Relaxed structures from a DFT study of interstitial As in BN (P63/mmc)

They can include metastable forms and reference structures, such as a clean host or a free molecule. Learned potentials proposed many of the starting structures, and made any amorphous part.

A periodic cell (AsB48N48, net moment 1 μB), relaxed in r2SCAN+rVV10:
97
Lattice="3.7508 -6.4965 6.5286 -7.5016 0 6.5286 -5.001 -8.662 0" pbc="T T T"
N -1.225 -3.546 1.044
N -2.482 -5.75 1.113
B -3.749 -5.025 1.296
B -2.472 -2.856 1.301
N -3.731 -7.917 1.432
N 0.018 -1.421 1.449
B -3.734 -9.363 1.487
B -4.983 -7.199 1.496
N -4.983 -5.753 1.462
N -2.481 -1.427 1.518
B -1.231 -0.702 1.52
N -6.231 -7.921 1.592
As -1.787 -5.347 3.296
B -8.737 -7.929 4.791
N -7.485 -7.208 4.789
B -7.49 -5.762 4.774
B -6.242 -3.597 4.842
N -2.498 -11.54 4.909
N -8.741 -9.372 4.865
B -6.235 -7.929 4.906
N -6.241 -5.04 4.856
N -4.995 -2.872 4.943
B -4.992 -1.43 4.863
B -3.745 -12.26 5.02
B -7.496 -10.097 4.979
B -4.996 -10.098 5.015
B -2.498 -10.097 4.973
N -6.243 -9.375 4.95
N -3.747 -9.381 5.038
N -1.246 -9.374 4.975
N -4.99 -7.206 5.041
N -4.996 -11.541 5.086
N 0.002 -7.214 5.126
B -5.004 -5.757 5.079
N 1.258 -5.043 5.058
B -3.745 -7.942 5.171
B -1.26 -7.944 5.183
B 0.026 -5.774 5.219
B -3.763 -3.598 5.157
B -1.245 -3.581 5.222
N -2.504 -2.87 5.161
B -2.537 -5.8 5.297
N -3.789 -5.03 5.342
N -2.507 -7.259 5.417
N -1.243 -5.043 5.408
B -8.697 -5.003 7.632
N -7.45 -5.768 7.65
B -9.984 -7.21 7.819
B -7.486 -2.859 7.831
N 0.022 -10.083 7.906
N -8.733 -7.926 7.879
B -7.475 -7.2 7.86
B -6.229 -5.042 7.922
N -6.242 -3.594 7.959
B -2.484 -11.532 8.122
N -9.989 -10.087 8.073
B -8.738 -9.364 8.051
B -1.228 -9.37 8.114
N -6.243 -7.923 8.075
B -4.995 -2.872 8.105
B -3.733 -13.7 8.196
N -3.734 -12.255 8.198
B -7.495 -11.532 8.227
B -4.989 -11.533 8.231
N -7.493 -10.088 8.158
N -4.99 -10.09 8.213
N -2.481 -10.09 8.166
B -6.242 -9.366 8.158
B -3.737 -9.368 8.22
N -1.23 -7.932 8.233
B -4.992 -7.203 8.167
B 0.02 -7.208 8.19
N -4.996 -5.76 8.152
B -3.744 -5.039 8.232
N -3.747 -3.593 8.222
N -6.241 -12.256 8.262
N -3.743 -7.926 8.257
B -2.487 -7.208 8.266
N -2.492 -5.763 8.301
N 0.017 -5.762 8.252
B -1.24 -5.041 8.282
N -4.992 -11.533 11.24
B -7.493 -14.423 11.318
N -6.24 -13.702 11.284
B -6.243 -12.256 11.261
N -7.498 -11.533 11.297
B -4.994 -10.087 11.271
N -6.251 -9.364 11.312
N -3.739 -9.367 11.282
B -3.747 -7.926 11.325
N -2.493 -7.204 11.334
N -8.746 -13.701 11.358
B -8.748 -12.257 11.359
B -7.5 -10.089 11.358
B -6.253 -7.927 11.438
N -5 -7.203 11.388
B -4.995 -5.761 11.439

A periodic cell (AsB100N100, charge -1), relaxed in r2SCAN+rVV10:
201
Lattice="12.5026 0 0 6.2513 10.8276 0 0 0 13.0573" pbc="T T T"
B 12.51 1.448 1.003
N 1.271 0.719 1.07
N 11.248 0.719 1.062
N 12.511 2.906 1.067
B 2.506 1.445 1.31
B 10.013 1.445 1.304
B 11.265 3.613 1.305
B 13.757 3.613 1.305
B 7.511 10.114 1.307
B 17.51 10.113 1.3
N 2.506 2.89 1.368
N 10.014 2.89 1.367
N 6.26 9.391 1.361
N 3.752 0.728 1.494
N 8.767 0.728 1.486
B 3.752 3.609 1.534
B 8.767 3.61 1.533
N 11.263 5.051 1.487
N 13.759 5.05 1.485
B 12.511 5.775 1.534
B 6.26 7.952 1.528
N 8.755 9.394 1.491
N 16.267 9.393 1.481
B 10.007 10.112 1.54
B 15.015 10.112 1.532
N 6.26 0.727 1.622
B 5.004 1.447 1.584
B 7.515 1.447 1.582
N 5.006 2.891 1.594
N 7.514 2.891 1.595
B 6.26 3.612 1.627
N 3.757 5.054 1.59
N 6.26 5.057 1.631
N 8.763 5.054 1.593
B 5.008 5.779 1.619
B 7.511 5.78 1.625
B 10.014 5.775 1.581
B 15.008 5.775 1.576
N 5.011 7.226 1.585
N 7.509 7.226 1.59
N 10.01 7.222 1.621
N 12.511 7.22 1.616
N 15.013 7.222 1.615
B 8.759 7.949 1.583
B 11.26 7.944 1.632
B 13.762 7.944 1.622
B 16.264 7.949 1.572
N 11.258 9.39 1.622
N 13.764 9.39 1.614
B 12.511 10.111 1.631
As 12.514 1.439 3.536
B 6.244 0.716 4.92
N 7.49 1.438 4.944
B 7.494 2.88 4.936
N 6.244 3.603 4.896
B 6.244 5.045 4.893
B 8.744 5.046 4.933
N 4.995 5.766 4.905
N 7.493 5.766 4.888
N 9.991 5.771 4.941
B 4.994 7.209 4.948
B 7.495 7.21 4.942
B 9.994 7.211 4.912
B 12.496 7.205 4.91
B 14.998 7.21 4.928
N 8.745 7.928 4.942
N 11.245 7.933 4.886
N 13.746 7.933 4.899
B 11.24 9.38 4.904
B 13.751 9.379 4.905
N 12.496 10.098 4.89
B 8.746 0.723 5.04
N 4.999 1.439 4.956
B 4.996 2.881 4.958
N 3.753 3.607 5.024
N 8.736 3.607 4.992
B 3.745 5.046 4.963
B 11.239 5.041 5.042
N 12.496 5.766 4.984
N 15.001 5.77 4.97
N 6.244 7.923 5.001
N 16.246 7.928 4.958
B 8.737 9.373 5.043
B 16.255 9.374 5.047
N 9.994 10.099 4.975
N 14.997 10.099 4.975
B 1.249 0.713 5.143
B 3.742 0.723 5.053
B 11.242 0.713 5.133
B 9.984 2.887 5.143
B 12.496 2.886 5.147
B 13.753 5.04 5.064
N 2.527 1.446 5.232
N 9.964 1.447 5.201
B 2.506 2.887 5.174
N 11.22 3.625 5.21
N 13.771 3.625 5.235
B 6.245 9.364 5.15
N 7.502 10.065 5.215
N 17.49 10.067 5.208
N 12.493 1.436 5.566
N 1.261 0.724 8.247
N 3.762 0.723 8.211
N 6.26 0.724 8.177
N 8.759 0.724 8.206
N 11.26 0.724 8.246
B 2.508 1.445 8.212
B 5.009 1.445 8.187
B 7.511 1.445 8.178
B 10.012 1.445 8.21
B 12.512 1.447 8.229
N 2.51 2.89 8.227
N 5.01 2.89 8.182
N 7.509 2.89 8.17
N 10.01 2.891 8.214
N 12.511 2.892 8.249
B 3.758 3.611 8.193
B 6.259 3.612 8.16
B 8.762 3.611 8.175
B 11.262 3.612 8.206
B 13.76 3.611 8.216
N 3.759 5.057 8.184
N 6.26 5.057 8.153
N 8.761 5.057 8.162
N 11.261 5.058 8.203
N 13.761 5.058 8.216
B 5.009 5.779 8.162
B 7.511 5.779 8.151
B 10.013 5.778 8.168
B 12.511 5.778 8.194
B 15.01 5.778 8.187
N 5.01 7.222 8.172
N 7.512 7.221 8.167
N 10.011 7.222 8.166
N 12.511 7.223 8.176
N 15.011 7.222 8.182
B 6.261 7.945 8.175
B 8.762 7.945 8.168
B 11.261 7.943 8.165
B 13.761 7.943 8.172
B 16.261 7.944 8.181
N 6.261 9.386 8.212
N 8.763 9.385 8.203
N 11.262 9.386 8.173
N 13.761 9.387 8.177
N 16.261 9.386 8.207
B 7.512 10.111 8.204
B 10.01 10.108 8.19
B 12.511 10.108 8.17
B 15.012 10.108 8.192
B 17.513 10.11 8.208
N 12.494 1.439 11.245
B 1.244 0.716 11.266
B 3.742 0.717 11.34
B 8.743 0.717 11.338
B 11.242 0.716 11.266
N 2.494 1.439 11.286
N 9.991 1.439 11.285
B 2.492 2.883 11.304
B 9.993 2.882 11.3
B 12.493 2.884 11.267
N 11.241 3.606 11.284
N 13.745 3.606 11.286
B 11.242 5.048 11.337
B 13.743 5.047 11.342
N 6.242 7.934 11.346
B 6.243 9.378 11.298
B 8.743 9.379 11.339
B 16.245 9.379 11.339
N 7.494 10.098 11.283
N 17.494 10.098 11.283
B 6.242 0.718 11.397
N 4.992 1.439 11.38
N 7.492 1.439 11.38
B 4.992 2.883 11.38
B 7.493 2.883 11.379
N 3.742 3.605 11.354
N 6.242 3.605 11.398
N 8.742 3.604 11.354
B 3.741 5.048 11.375
B 6.242 5.048 11.396
B 8.742 5.047 11.375
N 4.992 5.769 11.393
N 7.492 5.769 11.393
N 9.992 5.77 11.373
N 12.493 5.77 11.364
N 14.993 5.769 11.377
B 4.992 7.213 11.37
B 7.493 7.213 11.372
B 9.993 7.213 11.391
B 12.493 7.213 11.399
B 14.994 7.213 11.389
N 8.743 7.935 11.372
N 11.243 7.935 11.407
N 13.743 7.935 11.406
N 16.244 7.935 11.373
B 11.243 9.379 11.402
B 13.744 9.379 11.399
N 9.994 10.101 11.364
N 12.494 10.101 11.41
N 14.994 10.101 11.363

A periodic cell (AsB100N100, charge +1, net moment 2 μB), relaxed in r2SCAN+rVV10:
201
Lattice="12.5026 0 0 6.2513 10.8276 0 0 0 13.0573" pbc="T T T"
B 12.465 1.451 1.019
N 1.246 0.71 1.118
N 11.23 0.704 1.132
N 12.495 2.895 1.133
B 2.526 1.442 1.268
N 2.503 2.878 1.338
B 13.754 3.608 1.303
N 6.247 9.364 1.331
B 7.502 10.062 1.264
B 17.492 10.083 1.299
N 3.748 0.709 1.446
B 9.988 1.431 1.355
N 10.005 2.872 1.435
B 11.244 3.607 1.354
N 8.748 9.371 1.444
N 8.754 0.708 1.522
B 3.755 3.598 1.511
N 11.252 5.037 1.522
N 13.753 5.035 1.494
B 12.502 5.761 1.544
B 6.25 7.921 1.506
N 16.256 9.371 1.489
B 10.003 10.09 1.499
B 15.002 10.091 1.544
N 6.25 0.707 1.621
B 5.004 1.43 1.557
B 7.502 1.429 1.598
N 5 2.872 1.583
N 7.505 2.872 1.622
B 6.253 3.594 1.631
B 8.753 3.594 1.569
N 3.751 5.036 1.587
N 6.253 5.037 1.64
N 8.754 5.037 1.619
B 5.003 5.759 1.62
B 7.503 5.759 1.624
B 10.001 5.76 1.596
B 15.005 5.759 1.575
N 5.003 7.205 1.583
N 7.501 7.206 1.58
N 10 7.205 1.622
N 12.502 7.202 1.631
N 15.005 7.203 1.622
B 8.751 7.923 1.558
B 11.251 7.925 1.628
B 13.754 7.925 1.629
B 16.255 7.925 1.57
N 11.248 9.371 1.612
N 13.754 9.37 1.626
B 12.502 10.091 1.626
As 13.112 1.073 3.266
B 6.251 0.736 4.93
N 7.502 1.458 4.909
B 7.502 2.902 4.901
N 6.25 3.623 4.9
N 8.756 3.622 4.916
B 6.25 5.069 4.898
B 8.753 5.069 4.898
N 4.999 5.791 4.904
N 7.502 5.792 4.898
N 10.004 5.789 4.905
N 12.503 5.788 4.949
N 15.001 5.789 4.944
B 10.002 7.234 4.931
B 12.501 7.235 4.899
B 15.001 7.235 4.913
N 11.25 7.957 4.908
N 13.751 7.956 4.89
N 16.253 7.957 4.943
B 13.751 9.399 4.9
N 12.5 10.122 4.908
N 15.005 10.122 4.949
B 8.749 0.736 4.975
N 5 1.458 5.003
B 5.002 2.902 4.981
B 10.001 2.904 5.032
N 3.748 3.622 5.035
B 3.749 5.069 4.956
B 11.253 5.071 4.97
B 13.754 5.073 5.02
B 4.999 7.234 4.954
B 7.502 7.233 4.982
N 6.251 7.958 5.036
N 8.752 7.957 5.005
B 11.251 9.4 4.959
B 16.249 9.395 5.022
N 10.005 1.457 5.088
N 11.256 3.623 5.084
N 10 10.121 5.091
B 3.765 0.735 5.17
B 2.512 2.91 5.224
N 13.756 3.628 5.193
B 6.25 9.384 5.23
B 8.76 9.387 5.174
N 17.5 10.115 5.199
B 11.225 0.723 5.267
B 12.502 2.931 5.261
N 2.523 1.462 5.391
N 12.507 1.456 5.411
N 7.509 10.098 5.397
B 1.289 0.715 5.507
N 6.251 0.707 8.193
N 8.751 0.707 8.199
B 5.002 1.43 8.23
B 7.5 1.429 8.182
B 9.999 1.43 8.223
N 5.001 2.873 8.21
N 7.501 2.873 8.165
N 10.002 2.873 8.201
B 3.752 3.596 8.231
B 6.251 3.595 8.176
B 8.75 3.596 8.173
B 11.25 3.597 8.221
N 3.75 5.039 8.2
N 6.251 5.038 8.165
N 8.752 5.039 8.163
N 11.252 5.039 8.197
N 13.752 5.039 8.222
B 5.001 5.76 8.184
B 7.501 5.76 8.171
B 10.002 5.761 8.179
B 12.502 5.761 8.199
B 15.003 5.761 8.205
N 5.001 7.204 8.193
N 7.502 7.204 8.207
N 10.001 7.205 8.194
N 12.502 7.204 8.179
N 15.003 7.204 8.183
B 6.25 7.923 8.221
B 8.752 7.924 8.222
B 11.252 7.925 8.192
B 13.753 7.925 8.181
B 16.253 7.924 8.199
N 11.253 9.368 8.208
N 13.753 9.369 8.177
N 16.253 9.368 8.212
B 12.503 10.091 8.193
B 15.002 10.09 8.197
N 1.251 0.707 8.292
N 3.752 0.707 8.27
N 11.252 0.707 8.256
B 2.505 1.431 8.289
B 12.501 1.43 8.286
N 2.5 2.874 8.273
N 12.501 2.873 8.261
B 13.753 3.598 8.26
N 6.251 9.368 8.264
N 8.754 9.367 8.271
B 7.503 10.086 8.283
B 10.004 10.089 8.258
B 17.501 10.088 8.252
B 1.253 0.736 11.299
B 11.249 0.735 11.296
N 2.502 1.458 11.33
N 10.001 1.459 11.314
N 12.503 1.459 11.293
B 2.503 2.905 11.335
B 10.001 2.904 11.328
B 12.502 2.907 11.302
N 11.251 3.626 11.314
N 13.754 3.625 11.322
B 6.252 9.396 11.325
N 7.503 10.12 11.324
N 17.504 10.119 11.311
B 3.755 0.736 11.364
B 6.253 0.737 11.404
B 8.751 0.736 11.355
N 5.002 1.459 11.388
N 7.503 1.459 11.394
B 5.003 2.903 11.392
B 7.502 2.903 11.393
N 3.752 3.624 11.375
N 6.252 3.624 11.411
N 8.752 3.625 11.377
B 3.752 5.069 11.388
B 6.252 5.068 11.406
B 8.752 5.069 11.393
B 11.252 5.07 11.362
B 13.754 5.07 11.365
N 5.002 5.789 11.403
N 7.502 5.789 11.406
N 10.003 5.789 11.391
N 12.503 5.79 11.379
N 15.004 5.789 11.392
B 5.002 7.232 11.383
B 7.503 7.232 11.382
B 10.003 7.233 11.406
B 12.504 7.233 11.413
B 15.004 7.233 11.401
N 6.252 7.954 11.363
N 8.753 7.954 11.388
N 11.253 7.954 11.422
N 13.754 7.955 11.42
N 16.254 7.954 11.385
B 8.754 9.396 11.364
B 11.255 9.398 11.412
B 13.754 9.399 11.41
B 16.253 9.397 11.354
N 10.003 10.12 11.384
N 12.504 10.121 11.421
N 15.004 10.12 11.375

A periodic cell (AsB100N100, charge +3), relaxed in r2SCAN+rVV10:
201
Lattice="12.5026 0 0 6.2513 10.8276 0 0 0 13.0573" pbc="T T T"
As 12.478 1.435 0.564
N 6.243 0.717 1.65
B 6.243 3.607 1.631
N 6.242 5.046 1.626
B 4.996 5.766 1.645
B 7.488 5.765 1.63
N 9.992 7.211 1.649
N 3.736 0.719 1.745
B 5.001 1.444 1.669
B 7.484 1.444 1.677
N 4.993 2.882 1.652
N 7.492 2.882 1.653
B 3.762 3.615 1.696
B 8.723 3.614 1.692
N 3.743 5.047 1.673
N 8.741 5.046 1.652
B 9.982 5.772 1.676
B 12.494 5.776 1.739
B 15.004 5.772 1.702
N 4.992 7.21 1.675
N 7.492 7.21 1.65
N 12.494 7.208 1.679
N 14.995 7.211 1.687
B 6.242 7.911 1.698
B 8.741 7.922 1.668
B 11.242 7.933 1.659
B 13.745 7.933 1.679
B 16.245 7.922 1.705
N 8.738 9.38 1.746
N 11.24 9.38 1.66
N 13.747 9.38 1.68
B 9.999 10.096 1.717
B 12.493 10.101 1.659
B 14.987 10.095 1.744
N 8.748 0.719 1.766
N 2.499 2.885 1.81
N 9.987 2.884 1.818
N 11.243 5.042 1.761
N 13.744 5.04 1.772
N 6.242 9.37 1.818
N 16.249 9.38 1.78
B 2.537 1.457 1.874
B 9.946 1.456 1.896
B 11.201 3.634 1.889
B 13.785 3.632 1.886
B 7.499 10.047 1.879
B 17.488 10.048 1.899
N 1.207 0.734 1.999
N 11.277 0.734 2.021
N 12.493 2.843 2.007
B 12.499 1.44 2.78
N 12.509 1.447 4.368
B 1.301 0.701 4.772
B 11.217 0.701 4.778
B 12.51 2.941 4.772
B 3.772 0.72 4.933
B 6.259 0.723 4.944
B 8.746 0.72 4.936
N 2.505 1.446 4.86
N 5.008 1.447 4.935
N 7.509 1.448 4.934
N 10.013 1.447 4.862
B 2.518 2.897 4.895
B 5.012 2.891 4.936
B 7.506 2.891 4.933
B 9.999 2.898 4.889
N 3.756 3.612 4.923
N 6.259 3.613 4.923
N 8.761 3.613 4.915
N 11.263 3.612 4.856
N 13.757 3.611 4.865
B 3.759 5.061 4.942
B 6.259 5.058 4.93
B 8.759 5.061 4.932
B 11.259 5.073 4.934
B 13.761 5.072 4.942
N 5.007 5.78 4.929
N 7.51 5.78 4.922
N 10.01 5.779 4.935
N 12.51 5.78 4.936
N 15.01 5.779 4.946
B 5.006 7.221 4.942
B 7.512 7.221 4.934
B 10.013 7.225 4.944
B 12.51 7.229 4.946
N 6.259 7.947 4.921
N 8.76 7.945 4.932
N 11.26 7.945 4.932
N 13.76 7.945 4.941
N 16.26 7.945 4.947
B 6.259 9.377 4.895
B 8.772 9.38 4.929
B 11.265 9.386 4.94
B 13.756 9.386 4.948
B 16.249 9.38 4.946
N 7.509 10.113 4.856
N 10.011 10.11 4.927
N 12.51 10.11 4.933
N 15.01 10.11 4.939
N 17.511 10.114 4.87
B 15.008 7.225 4.956
N 1.241 0.716 8.031
N 11.242 0.716 8.03
B 12.493 1.438 8.036
N 12.493 2.883 8.033
N 3.741 0.716 8.121
N 8.742 0.716 8.117
B 2.494 1.438 8.082
B 7.491 1.439 8.148
B 9.989 1.439 8.078
N 2.491 2.881 8.093
N 9.992 2.882 8.09
B 3.743 3.604 8.139
B 8.74 3.604 8.136
B 11.24 3.606 8.081
B 13.745 3.606 8.081
N 11.242 5.047 8.119
N 13.743 5.047 8.12
B 9.991 5.769 8.148
B 12.493 5.77 8.136
B 14.995 5.769 8.149
N 4.992 7.212 8.148
N 7.491 7.212 8.148
B 6.241 7.932 8.132
B 8.742 7.933 8.146
B 16.244 7.933 8.145
N 6.241 9.378 8.084
N 8.742 9.378 8.118
N 16.244 9.378 8.113
B 7.493 10.097 8.077
B 9.993 10.099 8.136
B 14.992 10.099 8.132
B 17.492 10.097 8.075
N 6.242 0.716 8.16
B 4.993 1.438 8.151
N 4.991 2.882 8.154
N 7.492 2.882 8.152
B 6.241 3.604 8.164
N 3.741 5.046 8.153
N 6.241 5.047 8.165
N 8.742 5.047 8.151
B 4.992 5.768 8.162
B 7.491 5.768 8.161
N 9.992 7.212 8.158
N 12.493 7.212 8.159
N 14.994 7.212 8.158
B 11.242 7.934 8.164
B 13.743 7.934 8.163
N 11.242 9.378 8.161
N 13.743 9.378 8.158
B 12.493 10.1 8.164
N 12.512 1.448 10.961
B 1.269 0.721 11.112
B 11.253 0.721 11.111
B 12.512 2.902 11.112
N 2.504 1.446 11.284
N 10.018 1.446 11.287
B 2.515 2.894 11.304
B 10.006 2.895 11.305
N 11.266 3.608 11.285
N 13.757 3.609 11.285
B 6.261 9.382 11.306
N 7.509 10.116 11.285
N 17.515 10.117 11.287
B 3.763 0.724 11.377
B 6.261 0.724 11.444
B 8.758 0.723 11.381
N 5.008 1.447 11.439
N 7.514 1.446 11.443
B 5.011 2.891 11.425
B 7.51 2.89 11.427
N 3.756 3.612 11.408
N 6.261 3.612 11.449
N 8.765 3.611 11.41
B 3.759 5.058 11.427
B 6.26 5.057 11.442
B 8.761 5.058 11.426
B 11.262 5.061 11.377
B 13.761 5.061 11.379
N 10.013 5.777 11.439
N 12.511 5.777 11.414
N 15.009 5.777 11.443
B 5.008 7.223 11.43
B 7.511 7.222 11.426
B 10.013 7.223 11.442
B 12.511 7.224 11.441
B 15.01 7.223 11.448
N 6.26 7.949 11.411
N 8.76 7.947 11.44
N 16.262 7.948 11.445
B 8.765 9.387 11.378
B 11.263 9.387 11.44
B 13.76 9.387 11.444
B 16.259 9.387 11.382
N 10.01 10.111 11.414
N 15.014 10.111 11.419
N 5.009 5.78 11.451
N 7.511 5.779 11.45
N 11.261 7.945 11.455
N 13.761 7.944 11.459
N 12.512 10.109 11.458

A periodic cell (AsB100N100, charge -2, net moment 1 μB), relaxed in r2SCAN+rVV10:
201
Lattice="12.5026 0 0 6.2513 10.8276 0 0 0 13.0573" pbc="T T T"
As 6.254 9.385 0.339
N 11.254 5.054 1.647
B 12.503 5.775 1.646
N 12.503 7.217 1.643
N 6.252 0.721 1.663
N 8.754 0.721 1.743
B 4.995 1.44 1.687
B 7.508 1.44 1.677
N 2.501 2.892 1.734
N 5.001 2.888 1.676
N 7.503 2.888 1.663
N 10.003 2.892 1.712
B 3.749 3.611 1.702
B 6.252 3.617 1.686
B 8.755 3.61 1.685
B 11.253 3.61 1.709
B 13.752 3.61 1.719
N 3.747 5.051 1.729
N 8.756 5.051 1.71
N 13.752 5.054 1.659
B 10.003 5.775 1.701
B 15.002 5.775 1.714
B 11.253 7.94 1.698
B 13.753 7.939 1.704
N 11.257 9.382 1.71
N 13.75 9.382 1.707
B 12.504 10.103 1.684
N 3.75 0.721 1.759
B 2.487 1.442 1.831
B 10.016 1.442 1.813
N 12.503 2.899 1.771
N 6.251 5.054 1.755
B 4.996 5.788 1.825
B 7.507 5.787 1.815
N 10.013 7.213 1.755
N 14.993 7.213 1.765
B 9.994 10.095 1.817
B 15.013 10.095 1.81
B 12.503 1.454 1.925
B 8.762 7.934 1.915
B 16.244 7.936 1.92
B 6.252 7.978 1.92
B 7.469 10.086 1.919
B 17.539 10.086 1.911
N 1.256 0.751 1.99
N 11.248 0.752 1.982
N 4.978 7.2 1.985
N 7.526 7.199 1.98
N 8.781 9.373 1.981
N 16.226 9.373 1.979
N 6.253 9.382 2.639
B 6.251 9.384 4.435
N 6.251 7.928 4.823
N 7.511 10.112 4.824
N 17.493 10.111 4.823
B 1.253 0.708 4.896
B 11.25 0.707 4.89
N 12.502 1.443 4.922
B 12.503 2.879 4.936
N 11.252 3.609 4.945
N 13.754 3.61 4.949
B 11.251 5.052 4.928
B 13.755 5.053 4.932
N 10.001 5.774 4.942
N 12.502 5.775 4.92
N 15.003 5.775 4.945
B 5.014 7.224 4.891
B 7.488 7.223 4.886
B 9.994 7.223 4.923
B 12.502 7.221 4.926
B 15.011 7.223 4.929
N 8.751 7.941 4.913
N 11.252 7.941 4.935
N 13.752 7.941 4.943
N 16.253 7.941 4.917
B 8.741 9.393 4.888
B 16.264 9.394 4.888
B 3.75 0.722 4.969
B 6.252 0.724 4.96
B 8.753 0.721 4.964
N 2.504 1.446 4.982
N 5.003 1.445 4.97
N 7.5 1.445 4.965
N 9.998 1.446 4.973
B 2.502 2.884 4.962
B 5.002 2.887 4.965
B 7.501 2.888 4.96
B 10.001 2.883 4.958
N 3.752 3.61 4.971
N 6.251 3.608 4.967
N 8.751 3.609 4.965
B 3.755 5.055 4.958
B 6.251 5.055 4.964
B 8.748 5.054 4.956
N 5.001 5.771 4.974
N 7.501 5.77 4.972
B 11.249 9.387 4.953
B 13.755 9.387 4.956
N 10.005 10.108 4.973
N 12.502 10.108 4.963
N 14.998 10.108 4.975
N 1.253 0.722 8.046
N 11.255 0.723 8.043
N 5.002 7.216 8.038
N 7.505 7.217 8.036
B 6.253 7.943 8.013
B 8.753 7.94 8.049
N 6.253 9.384 7.99
N 8.757 9.383 8.039
N 16.254 9.382 8.041
B 7.501 10.102 8.018
B 17.508 10.103 8.017
N 3.754 0.72 8.131
N 8.755 0.721 8.127
B 2.501 1.439 8.106
B 10.007 1.441 8.1
B 12.505 1.44 8.057
N 2.503 2.885 8.143
N 10.005 2.886 8.138
N 12.506 2.886 8.116
B 11.256 3.607 8.137
B 13.755 3.607 8.137
N 3.753 5.051 8.137
N 6.254 5.052 8.125
N 8.754 5.052 8.134
B 5.004 5.776 8.097
B 7.503 5.777 8.091
B 10.004 5.774 8.132
B 15.006 5.773 8.132
N 10.005 7.217 8.108
N 15.005 7.216 8.111
B 11.254 7.938 8.133
B 13.756 7.938 8.134
B 16.257 7.94 8.053
N 11.255 9.382 8.138
N 13.756 9.382 8.139
B 10.002 10.103 8.099
B 15.008 10.103 8.1
N 6.254 0.721 8.179
B 5.002 1.441 8.169
B 7.506 1.442 8.168
N 5.004 2.885 8.178
N 7.505 2.887 8.176
B 3.753 3.607 8.155
B 6.253 3.61 8.165
B 8.756 3.609 8.156
N 11.255 5.051 8.153
N 13.755 5.051 8.154
B 12.505 5.773 8.152
N 12.505 7.216 8.152
B 12.505 10.103 8.158
N 6.25 7.911 10.945
N 7.525 10.12 10.948
N 17.478 10.12 10.953
B 6.25 9.383 11.071
B 1.254 0.717 11.158
B 11.244 0.718 11.159
N 12.501 1.44 11.225
B 5.006 7.215 11.155
B 7.494 7.215 11.151
N 8.747 7.942 11.218
N 16.255 7.942 11.224
B 8.751 9.392 11.153
B 16.253 9.391 11.161
N 2.499 1.444 11.317
N 10 1.444 11.319
N 4.999 5.774 11.312
N 7.5 5.773 11.309
N 10.001 10.106 11.314
N 15.002 10.106 11.32
B 3.747 0.721 11.363
B 8.752 0.721 11.367
N 4.998 1.443 11.448
N 7.501 1.443 11.45
B 2.498 2.884 11.41
B 10 2.884 11.413
B 12.5 2.877 11.371
N 3.748 3.61 11.448
N 6.249 3.61 11.446
N 8.749 3.609 11.447
N 11.251 3.607 11.423
N 13.749 3.606 11.423
B 3.751 5.056 11.408
B 6.249 5.054 11.36
B 8.748 5.055 11.404
N 9.998 5.777 11.419
N 15.002 5.777 11.422
B 9.992 7.224 11.365
B 15.01 7.223 11.371
N 11.248 7.941 11.42
N 13.754 7.941 11.423
B 11.248 9.386 11.411
B 13.755 9.386 11.411
N 12.502 10.105 11.449
B 6.249 0.722 11.461
B 4.998 2.888 11.455
B 7.499 2.887 11.458
B 11.249 5.053 11.453
B 13.751 5.052 11.451
N 12.5 5.775 11.458
B 12.501 7.221 11.453
